Trigonal CaPd2Sn from first principles

The starting structure is a calculated one from the Alexandria database (agm001940673).

Method
Our DFT code relaxed the cell in r2SCAN, with our DFT code's soft PAW datasets, plane waves to 500 eV, Gaussian smearing of 0.1 eV. A copy was also relaxed with the hybrid HSE06 (our DFT code).

Computing times, on virtual CPUs of a shared AMD EPYC server
Method | k-points | One run
r2SCAN (our DFT code) | 9×9×9 | 40 s on 1 CPU
r2SCAN+rVV10 (our DFT code) | 9×9×9 | 22 s on 1 CPU
HSE06 (our DFT code) | 7×7×7 | 57 s on 2 CPUs
One run is the wall time to compute the 4-atom cell from scratch, at fixed geometry with those k-points, plus any analysis of its bands, orbitals and charges, which differs between methods.

The plasma energy is the unscreened one, from the bands' slopes on the Fermi surface, which was sampled on a fine grid of its own, and not on the k-mesh. It is not the plasmon's energy, which is shifted by transitions between bands. Among metals that have been measured, Drude fits to optical data mostly come within 10% of such values for simple and noble metals. They are up to about 40% lower for transition metals and their compounds, and lower still for strongly correlated ones. The mean over directions is a root mean square. The product ρλ of resistivity and mean free path follows from the Fermi surface alone, which was sampled on a fine grid of its own, and not on the k-mesh. It assumes one mean free path λ for all electrons, and gives neither ρ nor λ by itself. The smaller it is, the less resistivity a thin film's or wire's surfaces add. As a guide to real films it is rough: among metals that have been measured, fits to resistivity against thickness match it for some, and are larger for most, at times tenfold. The mean over directions is a harmonic one, and can be far from the value in any one direction: here the values in the basal plane and along c differ by a factor of up to 1.8. HSE06 tends to make a metal's bands too wide and its moments too large, so a GGA is often nearer to measurement.

Properties
Formation energy (eV/atom): r2SCAN gives −0.733, HSE06 gives −0.858
Volume per atom (Å³): r2SCAN gives 21.26, HSE06 gives 21.43
Drude plasma energy (mean over directions), in eV: r2SCAN gives 6.41
Resistivity times mean free path, ρλ (mean over directions), in 10⁻¹⁶ Ω m²: r2SCAN gives 10.7

It has no band gap in r2SCAN. It has none in HSE06 either. Local-orbital LDA in the program SIESTA has no result, as it relaxes the parent to another structure.

Stability
At 0 K, r2SCAN finds no imaginary vibration at the zone centre, though PBEsol in our DFT code finds an imaginary vibration in a supercell of 256 atoms, which may only come from too few k-points.

Structure
The crystal is trigonal (R-3m). Its primitive cell in extended XYZ format, in Å:
4
Lattice="2.298 1.3268 4.6478 -2.298 1.3268 4.6478 0 -2.6535 4.6478" pbc="T T T"
Ca 0 0 0
Pd 0 0 2.891
Pd 0 0 11.052
Sn 0 0 6.972